Relaxed structures: In3GaAl4N8

In In3GaAl4N8, one N atom in 32 (site 2 of 8) was replaced by O or P. All runs used one cell of 64 atoms, in which the atoms and the lattice relaxed.

In3GaAl4N8 (P3m1), relaxed in HSE06:
{"group": "P3m1", "cell": {"a": 3.27, "c": 21.322}, "sites": [["Al", "1a", 0, 0, 0.6328], ["Al", "1a", 0, 0, 0.8607], ["Al", "1c", "2/3", "1/3", 0.5187], ["Al", "1c", "2/3", "1/3", 0.7468], ["Ga", "1a", 0, 0, 0.1188], ["In", "1a", 0, 0, 0.3906], ["In", "1c", "2/3", "1/3", 0.2493], ["In", "1c", "2/3", "1/3", 0.9885], ["N", "1a", 0, 0, 0.2094], ["N", "1a", 0, 0, 0.4931], ["N", "1a", 0, 0, 0.7208], ["N", "1a", 0, 0, 0.9483], ["N", "1c", "2/3", "1/3", 0.0904], ["N", "1c", "2/3", "1/3", 0.3499], ["N", "1c", "2/3", "1/3", 0.6069], ["N", "1c", "2/3", "1/3", 0.8349]]}

O substituting for N (site 2 of 8) in In3GaAl4N8 (P3m1), 1 in 32, relaxed in r2SCAN:
{"group": "P3m1", "cell": {"a": 6.543, "c": 21.461}, "sites": [["Al", "1a", 0, 0, 0.2538], ["Al", "1a", 0, 0, 0.4802], ["Al", "1c", "2/3", "1/3", 0.1408], ["Al", "1c", "2/3", "1/3", 0.3671], ["Al", "3d", 0.1666, 0.3332, 0.367], ["Al", "3d", 0.1672, 0.3343, 0.1411], ["Al", "3d", 0.5, 0, 0.4802], ["Al", "3d", 0.5001, 0.0001, 0.254], ["Ga", "1c", "2/3", "1/3", 0.88], ["Ga", "3d", 0.1723, 0.3447, 0.88], ["In", "1a", 0, 0, 0.0161], ["In", "1a", 0, 0, 0.7493], ["In", "1c", "2/3", "1/3", 0.608], ["In", "3d", 0.1666, 0.3333, 0.608], ["In", "3d", 0.5, 0.0001, 0.7492], ["In", "3d", 0.5006, 0.0012, 0.0124], ["N", "1a", 0, 0, 0.1655], ["N", "1a", 0, 0, 0.3921], ["N", "1a", 0, 0, 0.65], ["N", "1c", "2/3", "1/3", 0.0535], ["N", "1c", "2/3", "1/3", 0.279], ["N", "1c", "2/3", "1/3", 0.5049], ["N", "1c", "2/3", "1/3", 0.7912], ["N", "3d", 0, 0.5, 0.1659], ["N", "3d", 0.0001, 0.5, 0.392], ["N", "3d", 0.0001, 0.5001, 0.6498], ["N", "3d", 0.1662, 0.3323, 0.792], ["N", "3d", 0.1666, 0.3332, 0.2789], ["N", "3d", 0.1666, 0.3333, 0.505], ["N", "3d", 0.1679, 0.3359, 0.0533], ["N", "3d", 0.5006, 0.0011, 0.9107], ["O", "1a", 0, 0, 0.9103]]}

O substituting for N (site 2 of 8) in In3GaAl4N8 (P3m1), 1 in 32, relaxed in PBEsol:
{"group": "P3m1", "cell": {"a": 6.547, "c": 21.422}, "sites": [["Al", "1a", 0, 0, 0.2539], ["Al", "1a", 0, 0, 0.4807], ["Al", "1c", "2/3", "1/3", 0.1408], ["Al", "1c", "2/3", "1/3", 0.3674], ["Al", "3d", 0.1666, 0.3332, 0.3674], ["Al", "3d", 0.1672, 0.3344, 0.1411], ["Al", "3d", 0.5, 0, 0.4807], ["Al", "3d", 0.5001, 0.0001, 0.2542], ["Ga", "1c", "2/3", "1/3", 0.88], ["Ga", "3d", 0.1723, 0.3446, 0.88], ["In", "1a", 0, 0, 0.0161], ["In", "1a", 0, 0, 0.7492], ["In", "1c", "2/3", "1/3", 0.6081], ["In", "3d", 0.1666, 0.3333, 0.6081], ["In", "3d", 0.5, 0.0001, 0.7491], ["In", "3d", 0.5006, 0.0012, 0.0121], ["N", "1a", 0, 0, 0.1653], ["N", "1a", 0, 0, 0.3922], ["N", "1a", 0, 0, 0.65], ["N", "1c", "2/3", "1/3", 0.053], ["N", "1c", "2/3", "1/3", 0.279], ["N", "1c", "2/3", "1/3", 0.5053], ["N", "1c", "2/3", "1/3", 0.7909], ["N", "3d", 0.0001, 0.5, 0.3922], ["N", "3d", 0.0001, 0.5001, 0.6497], ["N", "3d", 0.1662, 0.3324, 0.7916], ["N", "3d", 0.1666, 0.3332, 0.2789], ["N", "3d", 0.1666, 0.3333, 0.5053], ["N", "3d", 0.1681, 0.3362, 0.0529], ["N", "3d", 0.5, 0, 0.1657], ["N", "3d", 0.5007, 0.0013, 0.9104], ["O", "1a", 0, 0, 0.9101]]}

O substituting for N (site 2 of 8) in In3GaAl4N8 (P3m1), 1 in 32, relaxed in r2SCAN+rVV10:
{"group": "P3m1", "cell": {"a": 6.529, "c": 21.429}, "sites": [["Al", "1a", 0, 0, 0.2537], ["Al", "1a", 0, 0, 0.4803], ["Al", "1c", "2/3", "1/3", 0.1407], ["Al", "1c", "2/3", "1/3", 0.3671], ["Al", "3d", 0.1666, 0.3332, 0.3671], ["Al", "3d", 0.1671, 0.3343, 0.1409], ["Al", "3d", 0.5, 0, 0.4803], ["Al", "3d", 0.5, 0.0001, 0.2539], ["Ga", "1c", "2/3", "1/3", 0.88], ["Ga", "3d", 0.1723, 0.3445, 0.88], ["In", "1a", 0, 0, 0.0158], ["In", "1a", 0, 0, 0.7492], ["In", "1c", "2/3", "1/3", 0.608], ["In", "3d", 0.1667, 0.3333, 0.608], ["In", "3d", 0.5, 0, 0.7492], ["In", "3d", 0.5006, 0.0012, 0.0122], ["N", "1a", 0, 0, 0.1654], ["N", "1a", 0, 0, 0.3921], ["N", "1a", 0, 0, 0.6501], ["N", "1c", "2/3", "1/3", 0.0534], ["N", "1c", "2/3", "1/3", 0.279], ["N", "1c", "2/3", "1/3", 0.505], ["N", "1c", "2/3", "1/3", 0.7913], ["N", "3d", 0.0001, 0.5, 0.1658], ["N", "3d", 0.0001, 0.5, 0.3921], ["N", "3d", 0.0001, 0.5001, 0.6499], ["N", "3d", 0.1661, 0.3323, 0.7921], ["N", "3d", 0.1666, 0.3332, 0.2789], ["N", "3d", 0.1666, 0.3333, 0.5051], ["N", "3d", 0.1679, 0.3358, 0.0532], ["N", "3d", 0.5006, 0.0012, 0.9106], ["O", "1a", 0, 0, 0.9102]]}

O substituting for N (site 2 of 8) in In3GaAl4N8 (P3m1), 1 in 32, relaxed in HSE06:
{"group": "P3m1", "cell": {"a": 6.544, "c": 21.365}, "sites": [["Al", "1a", 0, 0, 0.2538], ["Al", "1a", 0, 0, 0.4804], ["Al", "1c", "2/3", "1/3", 0.1408], ["Al", "1c", "2/3", "1/3", 0.3673], ["Al", "3d", 0, 0.5, 0.4804], ["Al", "3d", 0.1666, 0.3332, 0.3672], ["Al", "3d", 0.1672, 0.3344, 0.1411], ["Al", "3d", 0.5001, 0.0001, 0.2541], ["Ga", "1c", "2/3", "1/3", 0.8801], ["Ga", "3d", 0.1723, 0.3446, 0.8801], ["In", "1a", 0, 0, 0.0166], ["In", "1a", 0, 0, 0.7494], ["In", "1c", "2/3", "1/3", 0.6083], ["In", "3d", 0.1666, 0.3333, 0.6083], ["In", "3d", 0.5001, 0.0001, 0.7493], ["In", "3d", 0.5006, 0.0011, 0.0126], ["N", "1a", 0, 0, 0.1653], ["N", "1a", 0, 0, 0.392], ["N", "1a", 0, 0, 0.6498], ["N", "1c", "2/3", "1/3", 0.053], ["N", "1c", "2/3", "1/3", 0.2789], ["N", "1c", "2/3", "1/3", 0.5052], ["N", "1c", "2/3", "1/3", 0.7907], ["N", "3d", 0, 0.5, 0.1657], ["N", "3d", 0.0001, 0.5, 0.392], ["N", "3d", 0.0001, 0.5, 0.6496], ["N", "3d", 0.1662, 0.3325, 0.7915], ["N", "3d", 0.1666, 0.3332, 0.2788], ["N", "3d", 0.1666, 0.3333, 0.5053], ["N", "3d", 0.1679, 0.3359, 0.0528], ["N", "3d", 0.5005, 0.001, 0.9108], ["O", "1a", 0, 0, 0.9105]]}

P substituting for N (site 2 of 8) in In3GaAl4N8 (P3m1), 1 in 32, relaxed in r2SCAN:
{"group": "P3m1", "cell": {"a": 6.588, "c": 21.518}, "sites": [["Al", "1a", 0, 0, 0.2538], ["Al", "1a", 0, 0, 0.4805], ["Al", "1c", "2/3", "1/3", 0.1398], ["Al", "1c", "2/3", "1/3", 0.3682], ["Al", "3d", 0.0006, 0.5003, 0.4806], ["Al", "3d", 0.1665, 0.333, 0.3675], ["Al", "3d", 0.1702, 0.3404, 0.1426], ["Al", "3d", 0.5009, 0.0019, 0.255], ["Ga", "1c", "2/3", "1/3", 0.8792], ["Ga", "3d", 0.1795, 0.3591, 0.8767], ["In", "1a", 0, 0, 0.0298], ["In", "1a", 0, 0, 0.7515], ["In", "1c", "2/3", "1/3", 0.6065], ["In", "3d", 0.0016, 0.5008, 0.0107], ["In", "3d", 0.1655, 0.3311, 0.6081], ["In", "3d", 0.5014, 0.0028, 0.7468], ["N", "1a", 0, 0, 0.1659], ["N", "1a", 0, 0, 0.3931], ["N", "1a", 0, 0, 0.6503], ["N", "1c", "2/3", "1/3", 0.0516], ["N", "1c", "2/3", "1/3", 0.2811], ["N", "1c", "2/3", "1/3", 0.5048], ["N", "1c", "2/3", "1/3", 0.7888], ["N", "3d", 0.0005, 0.5002, 0.9078], ["N", "3d", 0.0007, 0.5003, 0.3931], ["N", "3d", 0.1664, 0.3328, 0.28], ["N", "3d", 0.1665, 0.333, 0.5058], ["N", "3d", 0.17, 0.3399, 0.787], ["N", "3d", 0.1741, 0.3482, 0.0563], ["N", "3d", 0.5005, 0.0011, 0.6471], ["N", "3d", 0.5011, 0.0023, 0.1679], ["P", "1a", 0, 0, 0.9167]]}

P substituting for N (site 2 of 8) in In3GaAl4N8 (P3m1), 1 in 32, relaxed in PBEsol:
{"group": "P3m1", "cell": {"a": 6.588, "c": 21.486}, "sites": [["Al", "1a", 0, 0, 0.254], ["Al", "1a", 0, 0, 0.481], ["Al", "1c", "2/3", "1/3", 0.1397], ["Al", "1c", "2/3", "1/3", 0.3686], ["Al", "3d", 0.0007, 0.5004, 0.481], ["Al", "3d", 0.1665, 0.333, 0.3678], ["Al", "3d", 0.1702, 0.3404, 0.1427], ["Al", "3d", 0.501, 0.002, 0.2552], ["Ga", "1c", "2/3", "1/3", 0.8791], ["Ga", "3d", 0.1796, 0.3591, 0.8766], ["In", "1a", 0, 0, 0.0298], ["In", "1a", 0, 0, 0.7515], ["In", "1c", "2/3", "1/3", 0.6065], ["In", "3d", 0.0015, 0.5008, 0.0103], ["In", "3d", 0.1655, 0.3309, 0.6082], ["In", "3d", 0.5014, 0.0028, 0.7466], ["N", "1a", 0, 0, 0.1657], ["N", "1a", 0, 0, 0.3932], ["N", "1a", 0, 0, 0.6504], ["N", "1c", "2/3", "1/3", 0.0511], ["N", "1c", "2/3", "1/3", 0.2811], ["N", "1c", "2/3", "1/3", 0.505], ["N", "1c", "2/3", "1/3", 0.7886], ["N", "3d", 0.0002, 0.5001, 0.9077], ["N", "3d", 0.0008, 0.5004, 0.3932], ["N", "3d", 0.1664, 0.3328, 0.2799], ["N", "3d", 0.1665, 0.3329, 0.506], ["N", "3d", 0.17, 0.34, 0.7867], ["N", "3d", 0.1743, 0.3486, 0.0559], ["N", "3d", 0.5005, 0.0011, 0.6471], ["N", "3d", 0.5013, 0.0026, 0.1677], ["P", "1a", 0, 0, 0.9167]]}

P substituting for N (site 2 of 8) in In3GaAl4N8 (P3m1), 1 in 32, relaxed in r2SCAN+rVV10:
{"group": "P3m1", "cell": {"a": 6.573, "c": 21.486}, "sites": [["Al", "1a", 0, 0, 0.2538], ["Al", "1a", 0, 0, 0.4807], ["Al", "1c", "2/3", "1/3", 0.1397], ["Al", "1c", "2/3", "1/3", 0.3683], ["Al", "3d", 0.0007, 0.5003, 0.4807], ["Al", "3d", 0.1665, 0.333, 0.3675], ["Al", "3d", 0.1703, 0.3405, 0.1425], ["Al", "3d", 0.501, 0.0019, 0.255], ["Ga", "1c", "2/3", "1/3", 0.8792], ["Ga", "3d", 0.1795, 0.359, 0.8766], ["In", "1a", 0, 0, 0.0299], ["In", "1a", 0, 0, 0.7515], ["In", "1c", "2/3", "1/3", 0.6065], ["In", "3d", 0.0016, 0.5008, 0.0104], ["In", "3d", 0.1655, 0.331, 0.6081], ["In", "3d", 0.5014, 0.0029, 0.7467], ["N", "1a", 0, 0, 0.1658], ["N", "1a", 0, 0, 0.3932], ["N", "1a", 0, 0, 0.6505], ["N", "1c", "2/3", "1/3", 0.0515], ["N", "1c", "2/3", "1/3", 0.2811], ["N", "1c", "2/3", "1/3", 0.5049], ["N", "1c", "2/3", "1/3", 0.7889], ["N", "3d", 0.0003, 0.5002, 0.9077], ["N", "3d", 0.0007, 0.5004, 0.3932], ["N", "3d", 0.1664, 0.3328, 0.28], ["N", "3d", 0.1665, 0.333, 0.5059], ["N", "3d", 0.17, 0.34, 0.787], ["N", "3d", 0.1743, 0.3486, 0.0562], ["N", "3d", 0.5005, 0.0011, 0.6472], ["N", "3d", 0.5012, 0.0024, 0.1678], ["P", "1a", 0, 0, 0.9168]]}

P substituting for N (site 2 of 8) in In3GaAl4N8 (P3m1), 1 in 32, relaxed in HSE06:
{"group": "P3m1", "cell": {"a": 6.587, "c": 21.429}, "sites": [["Al", "1a", 0, 0, 0.2539], ["Al", "1a", 0, 0, 0.4808], ["Al", "1c", "2/3", "1/3", 0.1397], ["Al", "1c", "2/3", "1/3", 0.3684], ["Al", "3d", 0.0007, 0.5003, 0.4808], ["Al", "3d", 0.1665, 0.333, 0.3676], ["Al", "3d", 0.1703, 0.3406, 0.1426], ["Al", "3d", 0.501, 0.0019, 0.2551], ["Ga", "1c", "2/3", "1/3", 0.8792], ["Ga", "3d", 0.1798, 0.3596, 0.8766], ["In", "1a", 0, 0, 0.0303], ["In", "1a", 0, 0, 0.7516], ["In", "1c", "2/3", "1/3", 0.6068], ["In", "3d", 0.0016, 0.5008, 0.0109], ["In", "3d", 0.1656, 0.3312, 0.6084], ["In", "3d", 0.5014, 0.0027, 0.7468], ["N", "1a", 0, 0, 0.1658], ["N", "1a", 0, 0, 0.3931], ["N", "1a", 0, 0, 0.65], ["N", "1c", "2/3", "1/3", 0.0511], ["N", "1c", "2/3", "1/3", 0.281], ["N", "1c", "2/3", "1/3", 0.5052], ["N", "1c", "2/3", "1/3", 0.7882], ["N", "3d", 0.0005, 0.5002, 0.9079], ["N", "3d", 0.0007, 0.5003, 0.3931], ["N", "3d", 0.1664, 0.3328, 0.2799], ["N", "3d", 0.1665, 0.333, 0.5061], ["N", "3d", 0.1699, 0.3398, 0.7864], ["N", "3d", 0.174, 0.3479, 0.0559], ["N", "3d", 0.5005, 0.0011, 0.6469], ["N", "3d", 0.5012, 0.0023, 0.1677], ["P", "1a", 0, 0, 0.9167]]}
